Relaxed structures from a DFT study of interstitial Cu in Ga2O3 (R-3c)

They can include metastable forms and reference structures, such as a clean host or a free molecule. Learned potentials proposed many of the starting structures, and made any amorphous part.

A periodic cell (CuGa76O114, charge +2, atomic moments summing to 1 μB), relaxed in r2SCAN:
191
Lattice="7.4783 10.0743 4.4812 12.4638 -1.4392 -4.4812 -4.9855 11.5135 -4.4812" pbc="T T T"
O 5.743 10.233 -7.855
O 8.239 8.5 -7.833
O 8.463 11.501 -7.839
Ga 7.479 10.07 -7.01
Ga 7.478 7.203 -6.428
Ga 4.966 11.487 -6.419
Ga 9.974 11.514 -6.424
O 9.209 4.333 -5.578
O 6.493 5.768 -5.602
O 11.46 5.751 -5.585
O 9.214 7.038 -5.588
O 4.233 7.061 -5.599
O 1.739 8.764 -5.602
O 6.717 8.772 -5.607
O 11.699 8.762 -5.603
O 3.999 10.063 -5.606
O 8.982 10.076 -5.602
O 1.743 11.385 -5.614
O 6.711 11.411 -5.626
O 11.707 11.383 -5.605
O 9.213 13.085 -5.61
O 11.482 14.392 -5.601
O 9.229 15.705 -5.598
O 4.251 13.051 -5.535
O 6.533 14.434 -5.507
Ga 7.421 4.335 -4.783
Ga 12.51 4.362 -4.764
Ga 0.005 8.645 -4.777
Ga 4.982 8.628 -4.774
Ga 9.968 8.647 -4.777
Ga 2.478 12.944 -4.762
Ga 7.498 12.941 -4.753
Ga 12.457 12.952 -4.78
Ga 9.983 17.275 -4.77
Cu 9.971 2.876 -4.482
Ga 12.522 1.42 -4.177
Ga 4.972 5.76 -4.183
Ga -2.492 10.084 -4.188
Ga 2.487 10.068 -4.187
Ga 7.479 10.065 -4.186
Ga 12.454 10.072 -4.192
Ga 9.98 14.394 -4.182
Ga 12.47 18.696 -4.183
Ga 9.978 5.82 -4.144
Ga 4.989 14.392 -4.009
O 8.482 0.006 -3.378
O 10.734 1.422 -3.383
O 8.311 2.94 -3.372
O 13.204 3.023 -3.365
O 5.983 4.306 -3.36
O 3.243 5.625 -3.358
O 8.233 5.601 -3.361
O 13.222 5.636 -3.356
O 5.744 7.317 -3.361
O -1.505 8.649 -3.357
O 3.475 8.633 -3.362
O 8.46 8.624 -3.369
O 13.445 8.64 -3.361
O 0.754 9.947 -3.362
O 5.743 9.934 -3.374
O 10.723 9.947 -3.364
O -1.74 11.648 -3.361
O 3.238 11.637 -3.364
O 8.237 11.635 -3.365
O 13.207 11.64 -3.364
O 0.973 12.955 -3.369
O 10.953 12.953 -3.36
O -1.75 14.267 -3.369
O 13.222 14.259 -3.352
O 10.729 15.962 -3.356
O 8.472 17.274 -3.359
O 13.454 17.267 -3.357
O 10.738 18.583 -3.359
O 10.922 4.366 -3.268
O 0.75 7.326 -3.349
O 10.74 7.354 -3.348
O 5.976 12.935 -3.33
O 3.232 14.262 -3.334
O 8.249 14.254 -3.35
O 15.724 15.935 -3.335
O 5.751 15.979 -3.326
Ga 14.928 11.483 -2.564
Ga 4.976 2.875 -2.529
Ga 14.958 2.882 -2.532
Ga -2.472 7.226 -2.543
Ga 2.492 7.203 -2.536
Ga 7.476 7.2 -2.532
Ga 12.471 7.212 -2.518
Ga -0.006 11.512 -2.539
Ga 4.976 11.483 -2.547
Ga 9.978 11.513 -2.539
Ga 7.509 15.836 -2.537
Ga 12.459 15.829 -2.536
Ga 2.474 15.853 -2.544
Ga 9.971 20.143 -2.537
Ga 9.989 2.915 -2.176
Ga 14.95 8.622 -1.96
Ga 12.463 12.948 -1.95
Ga 4.986 -0.005 -1.942
Ga 2.501 4.322 -1.949
Ga 7.45 4.349 -1.923
Ga 12.494 4.348 -1.92
Ga 0.001 8.642 -1.946
Ga 4.986 8.62 -1.947
Ga 9.969 8.643 -1.941
Ga 2.465 12.946 -1.944
Ga 7.494 12.93 -1.936
Ga -0.008 17.272 -1.94
Ga 4.997 17.301 -1.934
Ga 9.979 17.272 -1.941
O 16.497 11.464 -1.214
O 4.221 12.804 -1.155
O 3.994 15.85 -1.152
O 4.235 1.572 -1.121
O 1.495 2.89 -1.119
O 6.517 2.874 -1.137
O 4.236 4.187 -1.124
O -0.833 4.254 -1.109
O 1.748 5.887 -1.12
O 6.71 5.902 -1.118
O 11.706 5.895 -1.101
O 16.699 5.885 -1.116
O 4 7.194 -1.12
O 8.989 7.196 -1.127
O 13.976 7.193 -1.118
O 1.73 8.501 -1.118
O 6.721 8.503 -1.122
O 11.704 8.502 -1.115
O 16.681 8.476 -1.132
O 4.226 10.191 -1.129
O 9.217 10.207 -1.123
O 14.196 10.195 -1.125
O 1.501 11.509 -1.122
O 6.5 11.493 -1.129
O 11.487 11.513 -1.12
O 9.221 12.82 -1.112
O 14.216 12.807 -1.116
O 1.723 14.529 -1.131
O 6.739 14.523 -1.146
O 11.72 14.516 -1.111
O 9 15.83 -1.111
O 6.735 17.148 -1.118
O 1.734 17.151 -1.114
O 4.228 18.85 -1.107
O 6.495 20.153 -1.118
O 9.162 4.206 -1.033
Ga 4.98 14.393 -0.474
Ga 2.505 1.435 -0.298
Ga 4.976 5.761 -0.288
Ga 9.974 5.787 -0.264
Ga 17.443 10.01 -0.339
Ga 2.486 10.07 -0.302
Ga 7.484 10.065 -0.299
Ga 12.447 10.064 -0.297
Ga 9.98 14.388 -0.295
Ga 2.494 18.72 -0.291
Ga 4.974 2.883 0.298
Ga 2.506 7.204 0.298
Ga 7.473 7.203 0.298
Ga 12.472 7.199 0.305
Ga 4.986 11.482 0.265
Ga 9.98 11.51 0.289
Ga 14.907 11.466 0.282
Ga 2.472 15.845 0.272
Ga 7.494 15.841 0.281
O 5.794 13.065 1.033
O 3.438 14.351 1.025
O 5.734 4.451 1.114
O 3.47 5.758 1.122
O 8.458 5.776 1.129
O 5.74 7.063 1.125
O 10.731 7.078 1.13
O 3.251 8.766 1.117
O 8.235 8.765 1.122
O 13.226 8.77 1.119
O 5.969 10.073 1.128
O 10.955 10.076 1.122
O 3.252 11.374 1.102
O 8.246 11.369 1.118
O 13.206 11.384 1.121
O 10.719 13.084 1.125
O 8.438 14.397 1.14
O 5.72 15.734 1.054
Ga 4.988 8.627 1.942
Ga 9.969 8.649 1.947
Ga 7.505 12.921 1.924
Ga 4.966 14.356 2.175
Ga 7.481 10.07 2.53
O 6.498 8.646 3.37
O 9.212 9.953 3.362
O 6.724 11.669 3.361

A periodic cell (CuGa32O48, charge +3, net moment 2 μB), relaxed in HSE06:
81
Lattice="-4.9855 -8.6352 0 -9.971 0 0 -4.9855 -2.8784 -8.9624" pbc="T T T"
Ga -9.971 -8.656 -8.684
Ga -12.48 -4.308 -8.684
Ga -7.46 -4.309 -8.684
Ga -14.955 -8.635 -8.455
O -9.155 -7.072 -7.943
O -11.518 -5.807 -7.944
O -9.238 -4.39 -7.942
O -13.943 -10.063 -7.796
O -8.981 -10.071 -7.844
O -16.697 -8.798 -7.796
O -11.675 -8.738 -7.8
O -14.225 -7.044 -7.795
O -6.534 -5.744 -7.802
O -14.199 -4.455 -7.843
O -11.7 -2.787 -7.801
O -6.729 -2.743 -7.842
Ga -12.494 -7.194 -7.033
Ga -7.465 -7.226 -7.034
Ga -9.951 -2.852 -7.034
Ga -4.984 -2.879 -7.045
Ga -9.97 -5.757 -6.847
Ga -17.456 -10.08 -6.411
Ga -12.455 -10.08 -6.411
Ga -14.956 -5.75 -6.411
O -15.708 -10.237 -5.593
O -10.733 -10.229 -5.602
O -13.197 -8.492 -5.593
O -8.23 -8.478 -5.584
O -15.964 -7.186 -5.592
O -10.811 -7.13 -5.584
O -13.195 -5.909 -5.584
O -8.36 -5.802 -5.584
O -10.739 -4.346 -5.584
O -5.719 -4.187 -5.601
O -13.458 -2.862 -5.601
O -8.487 -2.891 -5.582
Ga -9.959 -8.709 -4.8
Ga -14.956 -8.637 -4.775
Ga -12.531 -4.294 -4.799
Ga -7.421 -4.273 -4.799
Cu -9.97 -5.758 -4.481
Ga -12.519 -7.243 -4.162
Ga -7.41 -7.222 -4.162
Ga -4.984 -2.879 -4.186
Ga -9.981 -2.808 -4.161
O -6.482 -8.654 -3.36
O -11.453 -8.626 -3.379
O -14.222 -7.329 -3.36
O -9.201 -7.17 -3.377
O -11.58 -5.714 -3.377
O -6.746 -5.607 -3.377
O -9.129 -4.386 -3.377
O -3.976 -4.331 -3.369
O -11.711 -3.038 -3.377
O -6.743 -3.024 -3.368
O -9.207 -1.287 -3.359
O -4.233 -1.28 -3.368
Ga -4.984 -5.766 -2.55
Ga -7.485 -1.437 -2.551
Ga -2.485 -1.436 -2.55
Ga -9.971 -5.76 -2.114
Ga -9.989 -8.664 -1.927
Ga -14.956 -8.637 -1.916
Ga -12.476 -4.29 -1.927
Ga -7.446 -4.323 -1.928
O -8.24 -8.729 -1.16
O -13.407 -5.772 -1.16
O -5.715 -4.473 -1.166
O -8.265 -2.779 -1.161
O -3.243 -2.719 -1.165
O -5.998 -1.453 -1.165
O -13.211 -8.773 -1.119
O -5.742 -7.061 -1.118
O -10.959 -1.445 -1.118
O -10.703 -7.127 -1.02
O -8.422 -5.71 -1.017
O -10.786 -4.444 -1.018
Ga -4.986 -2.882 -0.506
Ga -12.481 -7.207 -0.277
Ga -7.461 -7.209 -0.277
Ga -9.97 -2.86 -0.277

A periodic cell (CuGa32O48, charge +2, net moment 1 μB), relaxed in HSE06:
81
Lattice="-4.9855 -8.6352 0 -9.971 0 0 -4.9855 -2.8784 -8.9624" pbc="T T T"
Ga -9.973 -8.659 -8.691
Ga -12.479 -4.306 -8.682
Ga -7.468 -4.318 -8.683
Ga -14.949 -8.644 -8.475
O -9.159 -7.079 -7.942
O -11.51 -5.801 -7.945
O -9.239 -4.416 -7.925
O -13.96 -10.089 -7.796
O -8.985 -10.075 -7.843
O -16.696 -8.791 -7.798
O -11.695 -8.776 -7.843
O -14.21 -7.053 -7.795
O -6.52 -5.749 -7.814
O -14.199 -4.45 -7.834
O -11.702 -2.78 -7.807
O -6.734 -2.759 -7.842
Ga -12.468 -7.221 -7.027
Ga -7.467 -7.212 -7.023
Ga -9.964 -2.882 -7.006
Ga -4.99 -2.883 -7.037
Ga -9.984 -5.793 -6.805
Ga -17.454 -10.082 -6.411
Ga -12.468 -10.092 -6.414
Ga -14.951 -5.754 -6.406
O -10.916 -7.233 -5.693
O -15.713 -10.24 -5.581
O -10.738 -10.24 -5.614
O -13.227 -8.516 -5.598
O -8.239 -8.486 -5.594
O -15.96 -7.192 -5.596
O -13.201 -5.9 -5.586
O -8.323 -5.827 -5.595
O -10.727 -4.318 -5.581
O -5.723 -4.194 -5.595
O -13.453 -2.868 -5.598
O -8.481 -2.898 -5.574
Ga -9.983 -8.695 -4.829
Ga -14.964 -8.641 -4.775
Ga -12.51 -4.3 -4.79
Ga -7.43 -4.286 -4.774
Cu -9.97 -5.758 -4.481
Ga -12.511 -7.23 -4.187
Ga -7.431 -7.217 -4.171
Ga -4.977 -2.875 -4.187
Ga -9.957 -2.822 -4.133
O -11.459 -8.619 -3.388
O -6.488 -8.648 -3.364
O -14.217 -7.322 -3.366
O -9.214 -7.199 -3.38
O -11.618 -5.689 -3.366
O -6.739 -5.616 -3.376
O -3.981 -4.324 -3.366
O -11.702 -3.03 -3.368
O -6.714 -3 -3.363
O -4.227 -1.276 -3.381
O -9.025 -4.283 -3.269
O -9.202 -1.276 -3.348
Ga -4.99 -5.763 -2.555
Ga -2.486 -1.434 -2.55
Ga -7.472 -1.424 -2.547
Ga -9.956 -5.723 -2.156
Ga -9.977 -8.634 -1.956
Ga -14.95 -8.634 -1.925
Ga -12.473 -4.304 -1.939
Ga -7.472 -4.296 -1.934
O -8.238 -8.736 -1.155
O -5.73 -4.463 -1.166
O -3.244 -2.726 -1.164
O -5.98 -1.427 -1.166
O -13.207 -8.757 -1.12
O -5.741 -7.066 -1.127
O -13.42 -5.768 -1.147
O -8.245 -2.741 -1.118
O -10.955 -1.441 -1.119
O -10.702 -7.1 -1.037
O -8.43 -5.715 -1.017
O -10.781 -4.438 -1.02
Ga -4.992 -2.872 -0.487
Ga -12.472 -7.198 -0.279
Ga -7.462 -7.21 -0.279
Ga -9.968 -2.857 -0.27

A periodic cell (CuGa32O48, charge +1), relaxed in HSE06:
81
Lattice="-4.9855 -8.6352 0 -9.971 0 0 -4.9855 -2.8784 -8.9624" pbc="T T T"
Ga -9.98 -8.652 -8.682
Ga -12.476 -4.308 -8.68
Ga -7.468 -4.319 -8.676
Ga -14.957 -8.639 -8.526
O -9.188 -7.068 -7.912
O -11.506 -5.793 -7.919
O -9.237 -4.427 -7.91
O -13.968 -10.087 -7.809
O -8.995 -10.071 -7.837
O -16.704 -8.771 -7.809
O -11.705 -8.772 -7.844
O -14.202 -7.057 -7.812
O -6.494 -5.753 -7.845
O -14.195 -4.446 -7.837
O -11.717 -2.752 -7.838
O -6.727 -2.756 -7.834
Ga -12.47 -7.216 -7.013
Ga -7.468 -7.19 -7.018
Ga -9.984 -2.88 -7.012
Ga -4.984 -2.88 -7.023
Ga -9.994 -5.77 -6.717
Ga -17.455 -10.073 -6.41
Ga -12.462 -10.087 -6.414
Ga -14.949 -5.754 -6.416
O -8.189 -5.854 -5.665
O -10.773 -4.193 -5.655
O -15.711 -10.204 -5.595
O -10.731 -10.219 -5.601
O -13.219 -8.513 -5.598
O -8.24 -8.493 -5.593
O -15.928 -7.201 -5.598
O -10.937 -7.224 -5.647
O -13.206 -5.894 -5.596
O -5.717 -4.188 -5.603
O -13.45 -2.866 -5.597
O -8.468 -2.894 -5.59
Ga -9.974 -8.667 -4.783
Ga -14.95 -8.633 -4.775
Ga -12.492 -4.305 -4.782
Ga -7.428 -4.291 -4.786
Cu -9.862 -5.707 -4.478
Ga -12.486 -7.208 -4.179
Ga -7.438 -7.221 -4.18
Ga -4.977 -2.874 -4.186
Ga -9.971 -2.831 -4.174
O -6.485 -8.651 -3.361
O -11.473 -8.626 -3.368
O -14.211 -7.323 -3.362
O -6.742 -5.622 -3.372
O -4.008 -4.319 -3.365
O -11.701 -3.02 -3.367
O -6.712 -3.003 -3.366
O -9.205 -1.288 -3.36
O -4.225 -1.312 -3.362
O -9.176 -7.335 -3.313
O -11.725 -5.655 -3.313
O -9.008 -4.261 -3.291
Ga -4.994 -5.763 -2.551
Ga -7.477 -1.433 -2.549
Ga -2.483 -1.443 -2.545
Ga -9.997 -5.77 -2.243
Ga -14.955 -8.636 -1.939
Ga -9.96 -8.648 -1.949
Ga -12.48 -4.326 -1.949
Ga -7.487 -4.309 -1.945
O -5.746 -4.464 -1.154
O -5.977 -1.437 -1.15
O -13.217 -8.763 -1.125
O -8.228 -8.769 -1.118
O -5.752 -7.071 -1.127
O -13.449 -5.766 -1.119
O -8.455 -5.735 -1.052
O -8.241 -2.746 -1.119
O -3.241 -2.749 -1.15
O -10.949 -1.446 -1.125
O -10.716 -7.105 -1.046
O -10.766 -4.455 -1.045
Ga -4.988 -2.883 -0.434
Ga -12.483 -7.201 -0.279
Ga -7.473 -7.21 -0.283
Ga -9.968 -2.868 -0.285

A periodic cell (CuGa32O48, net moment 1 μB), relaxed in HSE06:
81
Lattice="-4.9855 -8.6352 0 -9.971 0 0 -4.9855 -2.8784 -8.9624" pbc="T T T"
Ga -9.981 -8.652 -8.682
Ga -12.475 -4.307 -8.679
Ga -7.467 -4.319 -8.676
Ga -14.957 -8.639 -8.519
O -9.192 -7.067 -7.911
O -11.506 -5.792 -7.919
O -9.235 -4.428 -7.909
O -13.97 -10.088 -7.81
O -8.997 -10.071 -7.84
O -16.704 -8.769 -7.806
O -11.705 -8.772 -7.844
O -14.201 -7.057 -7.81
O -6.493 -5.753 -7.849
O -14.193 -4.445 -7.837
O -6.727 -2.757 -7.835
O -11.719 -2.75 -7.841
Ga -12.469 -7.216 -7.012
Ga -7.469 -7.188 -7.017
Ga -9.985 -2.88 -7.013
Ga -4.984 -2.88 -7.026
Ga -9.995 -5.769 -6.724
Ga -17.455 -10.071 -6.408
Ga -12.463 -10.088 -6.412
Ga -14.948 -5.755 -6.414
O -8.184 -5.854 -5.671
O -10.776 -4.189 -5.663
O -15.711 -10.202 -5.594
O -10.731 -10.221 -5.603
O -13.221 -8.516 -5.598
O -8.24 -8.494 -5.591
O -15.925 -7.199 -5.594
O -10.941 -7.228 -5.65
O -13.207 -5.893 -5.595
O -5.716 -4.188 -5.606
O -13.451 -2.864 -5.598
O -8.466 -2.892 -5.586
Ga -9.974 -8.669 -4.785
Ga -14.95 -8.633 -4.774
Ga -12.492 -4.303 -4.786
Ga -7.427 -4.293 -4.788
Cu -9.867 -5.708 -4.481
Ga -12.488 -7.208 -4.177
Ga -7.44 -7.222 -4.177
Ga -4.977 -2.874 -4.187
Ga -9.969 -2.83 -4.171
O -6.484 -8.652 -3.36
O -11.475 -8.627 -3.371
O -14.213 -7.323 -3.36
O -6.74 -5.623 -3.372
O -4.01 -4.32 -3.368
O -11.701 -3.018 -3.368
O -6.712 -3.001 -3.368
O -9.205 -1.286 -3.357
O -4.225 -1.314 -3.363
O -9.174 -7.338 -3.305
O -11.729 -5.655 -3.31
O -9.007 -4.259 -3.286
Ga -4.995 -5.762 -2.553
Ga -7.476 -1.433 -2.551
Ga -2.483 -1.444 -2.547
Ga -9.993 -5.769 -2.237
Ga -14.955 -8.636 -1.936
Ga -9.958 -8.648 -1.948
Ga -12.479 -4.327 -1.949
Ga -7.487 -4.308 -1.945
O -5.747 -4.464 -1.156
O -3.241 -2.751 -1.152
O -5.975 -1.435 -1.15
O -13.217 -8.762 -1.124
O -8.227 -8.771 -1.117
O -5.753 -7.072 -1.127
O -13.449 -5.766 -1.117
O -8.24 -2.744 -1.117
O -10.947 -1.445 -1.123
O -10.718 -7.103 -1.048
O -8.453 -5.737 -1.05
O -10.763 -4.456 -1.047
Ga -4.987 -2.884 -0.442
Ga -12.483 -7.201 -0.279
Ga -7.473 -7.212 -0.283
Ga -9.967 -2.868 -0.285

A periodic cell (CuGa32O48, charge +3, net moment 2 μB), relaxed in DD-RSH-CAM:
81
Lattice="-4.9855 -8.6352 0 -9.971 0 0 -4.9855 -2.8784 -8.9624" pbc="T T T"
Ga -9.971 -8.656 -8.691
Ga -12.481 -4.308 -8.691
Ga -7.46 -4.309 -8.69
Ga -14.955 -8.635 -8.454
O -9.157 -7.073 -7.942
O -11.516 -5.804 -7.943
O -9.236 -4.392 -7.94
O -13.944 -10.062 -7.793
O -8.981 -10.072 -7.845
O -16.696 -8.797 -7.792
O -11.676 -8.734 -7.801
O -14.226 -7.046 -7.792
O -6.535 -5.746 -7.803
O -14.2 -4.454 -7.844
O -11.697 -2.788 -7.802
O -6.729 -2.743 -7.843
Ga -12.494 -7.19 -7.027
Ga -7.466 -7.227 -7.028
Ga -9.949 -2.853 -7.028
Ga -4.984 -2.879 -7.04
Ga -9.97 -5.757 -6.858
Ga -17.454 -10.082 -6.418
Ga -12.455 -10.079 -6.417
Ga -14.957 -5.751 -6.418
O -15.707 -10.239 -5.591
O -10.733 -10.226 -5.603
O -13.195 -8.491 -5.591
O -8.23 -8.48 -5.583
O -15.967 -7.185 -5.59
O -10.8 -7.113 -5.576
O -13.196 -5.907 -5.583
O -8.381 -5.801 -5.576
O -10.729 -4.365 -5.576
O -5.721 -4.189 -5.602
O -13.456 -2.864 -5.601
O -8.485 -2.891 -5.581
Ga -9.961 -8.706 -4.797
Ga -14.955 -8.637 -4.767
Ga -12.527 -4.294 -4.796
Ga -7.422 -4.276 -4.796
Cu -9.97 -5.758 -4.481
Ga -12.518 -7.24 -4.165
Ga -7.414 -7.222 -4.166
Ga -4.985 -2.879 -4.194
Ga -9.98 -2.81 -4.165
O -6.484 -8.652 -3.36
O -11.455 -8.625 -3.38
O -14.219 -7.327 -3.359
O -9.211 -7.151 -3.386
O -11.559 -5.715 -3.386
O -6.745 -5.61 -3.379
O -9.14 -4.403 -3.385
O -3.974 -4.331 -3.372
O -11.71 -3.036 -3.378
O -6.746 -3.026 -3.371
O -9.207 -1.29 -3.359
O -4.233 -1.277 -3.37
Ga -4.983 -5.765 -2.544
Ga -7.485 -1.438 -2.544
Ga -2.486 -1.435 -2.544
Ga -9.97 -5.76 -2.103
Ga -9.991 -8.664 -1.933
Ga -14.956 -8.637 -1.921
Ga -12.474 -4.289 -1.933
Ga -7.446 -4.326 -1.934
O -8.243 -8.728 -1.159
O -13.405 -5.77 -1.159
O -5.715 -4.471 -1.169
O -8.264 -2.782 -1.161
O -3.245 -2.719 -1.169
O -5.997 -1.455 -1.168
O -13.212 -8.773 -1.118
O -5.741 -7.062 -1.117
O -10.959 -1.444 -1.117
O -10.704 -7.124 -1.021
O -8.424 -5.713 -1.018
O -10.783 -4.444 -1.02
Ga -4.985 -2.882 -0.507
Ga -12.48 -7.208 -0.271
Ga -7.46 -7.209 -0.27
Ga -9.97 -2.86 -0.271

A periodic cell (CuGa32O48, charge +2, net moment 1 μB), relaxed in DD-RSH-CAM:
81
Lattice="-4.9855 -8.6352 0 -9.971 0 0 -4.9855 -2.8784 -8.9624" pbc="T T T"
Ga -9.973 -8.657 -8.696
Ga -12.479 -4.306 -8.689
Ga -7.467 -4.318 -8.688
Ga -14.949 -8.643 -8.474
O -9.163 -7.077 -7.938
O -11.507 -5.798 -7.942
O -9.237 -4.416 -7.926
O -13.961 -10.086 -7.792
O -8.986 -10.074 -7.844
O -16.695 -8.789 -7.795
O -11.695 -8.772 -7.84
O -14.208 -7.055 -7.792
O -6.519 -5.751 -7.817
O -14.199 -4.451 -7.836
O -11.702 -2.779 -7.81
O -6.732 -2.758 -7.843
Ga -12.466 -7.217 -7.019
Ga -7.468 -7.212 -7.017
Ga -9.964 -2.881 -7.003
Ga -4.989 -2.882 -7.033
Ga -9.98 -5.786 -6.817
Ga -17.453 -10.082 -6.417
Ga -12.469 -10.091 -6.419
Ga -14.95 -5.755 -6.412
O -10.906 -7.216 -5.682
O -15.712 -10.239 -5.581
O -10.738 -10.238 -5.614
O -13.223 -8.513 -5.594
O -8.24 -8.488 -5.592
O -15.961 -7.192 -5.593
O -13.202 -5.9 -5.582
O -8.328 -5.829 -5.597
O -10.724 -4.32 -5.587
O -5.722 -4.194 -5.598
O -13.452 -2.868 -5.599
O -8.479 -2.898 -5.574
Ga -9.983 -8.696 -4.822
Ga -14.963 -8.64 -4.767
Ga -12.507 -4.298 -4.788
Ga -7.427 -4.289 -4.777
Cu -9.97 -5.758 -4.481
Ga -12.514 -7.228 -4.184
Ga -7.433 -7.219 -4.173
Ga -4.978 -2.876 -4.194
Ga -9.958 -2.82 -4.14
O -11.461 -8.618 -3.388
O -6.488 -8.648 -3.362
O -14.219 -7.322 -3.363
O -9.217 -7.196 -3.374
O -11.613 -5.687 -3.364
O -6.739 -5.617 -3.379
O -3.98 -4.324 -3.368
O -11.7 -3.028 -3.369
O -6.718 -3.003 -3.367
O -4.228 -1.278 -3.381
O -9.034 -4.3 -3.28
O -9.203 -1.279 -3.347
Ga -4.99 -5.761 -2.549
Ga -7.472 -1.425 -2.542
Ga -2.487 -1.435 -2.545
Ga -9.96 -5.731 -2.145
Ga -9.976 -8.635 -1.959
Ga -14.951 -8.634 -1.928
Ga -12.472 -4.304 -1.944
Ga -7.474 -4.3 -1.942
O -8.238 -8.737 -1.152
O -5.732 -4.462 -1.169
O -3.245 -2.728 -1.166
O -5.98 -1.43 -1.17
O -13.208 -8.759 -1.119
O -5.741 -7.065 -1.125
O -13.421 -5.766 -1.145
O -8.245 -2.745 -1.121
O -10.955 -1.442 -1.118
O -10.703 -7.1 -1.035
O -8.433 -5.719 -1.019
O -10.777 -4.439 -1.023
Ga -4.991 -2.873 -0.487
Ga -12.474 -7.199 -0.273
Ga -7.462 -7.21 -0.272
Ga -9.967 -2.859 -0.265

A periodic cell (CuGa32O48, charge +1), relaxed in DD-RSH-CAM:
81
Lattice="-4.9855 -8.6352 0 -9.971 0 0 -4.9855 -2.8784 -8.9624" pbc="T T T"
Ga -9.979 -8.651 -8.687
Ga -12.476 -4.308 -8.686
Ga -7.468 -4.318 -8.682
Ga -14.957 -8.638 -8.523
O -9.193 -7.067 -7.907
O -11.503 -5.787 -7.912
O -9.233 -4.429 -7.905
O -13.971 -10.084 -7.806
O -8.994 -10.071 -7.84
O -16.701 -8.767 -7.804
O -11.705 -8.77 -7.844
O -14.201 -7.059 -7.808
O -6.494 -5.752 -7.845
O -14.194 -4.447 -7.839
O -11.716 -2.751 -7.841
O -6.727 -2.755 -7.837
Ga -12.467 -7.214 -7.008
Ga -7.47 -7.187 -7.01
Ga -9.984 -2.88 -7.007
Ga -4.984 -2.879 -7.023
Ga -9.991 -5.767 -6.728
Ga -17.453 -10.07 -6.415
Ga -12.464 -10.088 -6.419
Ga -14.946 -5.757 -6.419
O -8.201 -5.86 -5.659
O -10.765 -4.197 -5.657
O -15.71 -10.206 -5.59
O -10.732 -10.22 -5.604
O -13.217 -8.512 -5.596
O -8.239 -8.494 -5.589
O -15.93 -7.199 -5.593
O -10.936 -7.217 -5.648
O -13.205 -5.893 -5.591
O -5.716 -4.189 -5.606
O -13.451 -2.864 -5.601
O -8.467 -2.895 -5.587
Ga -9.975 -8.669 -4.784
Ga -14.949 -8.634 -4.768
Ga -12.49 -4.3 -4.786
Ga -7.427 -4.297 -4.788
Cu -9.898 -5.724 -4.479
Ga -12.49 -7.207 -4.177
Ga -7.441 -7.224 -4.178
Ga -4.977 -2.875 -4.193
Ga -9.965 -2.832 -4.171
O -6.484 -8.651 -3.358
O -11.472 -8.624 -3.372
O -14.213 -7.322 -3.359
O -6.74 -5.623 -3.375
O -4.004 -4.32 -3.368
O -11.7 -3.02 -3.37
O -6.715 -3.004 -3.372
O -9.203 -1.288 -3.357
O -4.225 -1.31 -3.365
O -9.183 -7.33 -3.312
O -11.717 -5.653 -3.312
O -9.008 -4.275 -3.297
Ga -4.996 -5.76 -2.545
Ga -7.474 -1.433 -2.545
Ga -2.483 -1.446 -2.541
Ga -9.992 -5.767 -2.232
Ga -9.959 -8.647 -1.954
Ga -12.478 -4.327 -1.953
Ga -7.489 -4.309 -1.953
Ga -14.955 -8.636 -1.939
O -5.748 -4.46 -1.157
O -3.244 -2.751 -1.153
O -5.974 -1.438 -1.154
O -13.217 -8.763 -1.122
O -8.228 -8.769 -1.117
O -10.718 -7.099 -1.054
O -5.751 -7.071 -1.124
O -13.449 -5.765 -1.118
O -8.455 -5.739 -1.055
O -10.761 -4.454 -1.051
O -8.241 -2.747 -1.119
O -10.95 -1.446 -1.123
Ga -4.988 -2.883 -0.438
Ga -12.481 -7.201 -0.274
Ga -7.472 -7.21 -0.277
Ga -9.969 -2.868 -0.279

A periodic cell (CuGa32O48, net moment 1 μB), relaxed in DD-RSH-CAM:
81
Lattice="-4.9855 -8.6352 0 -9.971 0 0 -4.9855 -2.8784 -8.9624" pbc="T T T"
Ga -9.981 -8.652 -8.687
Ga -12.476 -4.306 -8.685
Ga -7.467 -4.319 -8.681
Ga -14.957 -8.638 -8.521
O -9.196 -7.066 -7.909
O -11.503 -5.787 -7.915
O -9.234 -4.43 -7.907
O -13.971 -10.087 -7.808
O -8.996 -10.071 -7.841
O -16.704 -8.766 -7.804
O -11.706 -8.77 -7.844
O -14.2 -7.058 -7.807
O -6.493 -5.754 -7.849
O -14.194 -4.446 -7.838
O -6.726 -2.756 -7.836
O -11.716 -2.749 -7.842
Ga -12.467 -7.214 -7.006
Ga -7.472 -7.186 -7.008
Ga -9.984 -2.881 -7.006
Ga -4.984 -2.879 -7.022
Ga -9.992 -5.767 -6.729
Ga -17.454 -10.072 -6.413
Ga -12.463 -10.087 -6.417
Ga -14.948 -5.756 -6.418
O -8.196 -5.857 -5.665
O -10.77 -4.195 -5.663
O -15.71 -10.204 -5.591
O -10.731 -10.22 -5.604
O -13.219 -8.514 -5.598
O -8.239 -8.497 -5.589
O -15.927 -7.199 -5.592
O -10.936 -7.222 -5.65
O -13.207 -5.892 -5.592
O -5.717 -4.188 -5.607
O -13.45 -2.865 -5.599
O -8.464 -2.892 -5.585
Ga -9.975 -8.669 -4.782
Ga -14.949 -8.634 -4.768
Ga -12.49 -4.301 -4.783
Ga -7.427 -4.297 -4.786
Cu -9.893 -5.721 -4.481
Ga -12.489 -7.207 -4.18
Ga -7.442 -7.223 -4.18
Ga -4.977 -2.875 -4.193
Ga -9.966 -2.832 -4.173
O -6.485 -8.651 -3.359
O -11.476 -8.627 -3.374
O -14.212 -7.323 -3.358
O -6.738 -5.624 -3.374
O -4.007 -4.32 -3.369
O -11.7 -3.016 -3.37
O -6.714 -3.003 -3.37
O -9.205 -1.288 -3.356
O -4.225 -1.312 -3.364
O -9.179 -7.331 -3.305
O -11.721 -5.655 -3.309
O -9.009 -4.27 -3.291
Ga -4.994 -5.761 -2.547
Ga -7.475 -1.433 -2.546
Ga -2.483 -1.444 -2.542
Ga -9.99 -5.768 -2.232
Ga -9.959 -8.646 -1.955
Ga -12.476 -4.327 -1.955
Ga -7.489 -4.31 -1.954
Ga -14.955 -8.637 -1.94
O -5.749 -4.462 -1.158
O -3.241 -2.752 -1.155
O -5.974 -1.435 -1.153
O -13.217 -8.763 -1.123
O -8.228 -8.771 -1.116
O -10.718 -7.098 -1.052
O -5.751 -7.072 -1.125
O -13.449 -5.763 -1.115
O -8.455 -5.739 -1.052
O -10.758 -4.455 -1.05
O -8.239 -2.746 -1.117
O -10.947 -1.445 -1.121
Ga -4.987 -2.883 -0.44
Ga -12.482 -7.2 -0.274
Ga -7.472 -7.211 -0.278
Ga -9.967 -2.868 -0.279
